Relaxed structures: HgCP2

In HgCP2, every Hg atom was replaced by Zn or Cd. Each began in the structure of HgCP2, and the atoms and the lattice relaxed within its symmetry.

ZnCP2 (C2/m), relaxed in rVV10:
{"group": "C2/m", "cell": {"a": 6.929, "b": 3.848, "c": 6.097, "beta": 109.64}, "sites": [["C", "2c", 0, 0, 0.5], ["P", "4i", 0.1035, 0, 0.7858], ["Zn", "2b", 0, 0.5, 0]]}

CdCP2 (P21/c), held on the lattice of HgCP2, relaxed in r2SCAN+rVV10:
{"group": "P2_1/c", "cell": {"a": 6.074, "b": 7.488, "c": 8.002, "beta": 96.3}, "sites": [["C", "4e", 0.4381, 0.6313, 0.242], ["Cd", "4e", 0.0934, 0.5855, 0.788], ["P", "4e", 0.188, 0.6413, 0.1228], ["P", "4e", 0.3463, 0.1454, 0.1266]]}

CdCP2 (P21/c), held on the lattice of HgCP2, relaxed in rVV10:
{"group": "P2_1/c", "cell": {"a": 6.165, "b": 7.629, "c": 8.068, "beta": 95.08}, "sites": [["C", "4e", 0.4346, 0.6308, 0.2411], ["Cd", "4e", 0.0783, 0.586, 0.7784], ["P", "4e", 0.1911, 0.6418, 0.1204], ["P", "4e", 0.3575, 0.1424, 0.1254]]}
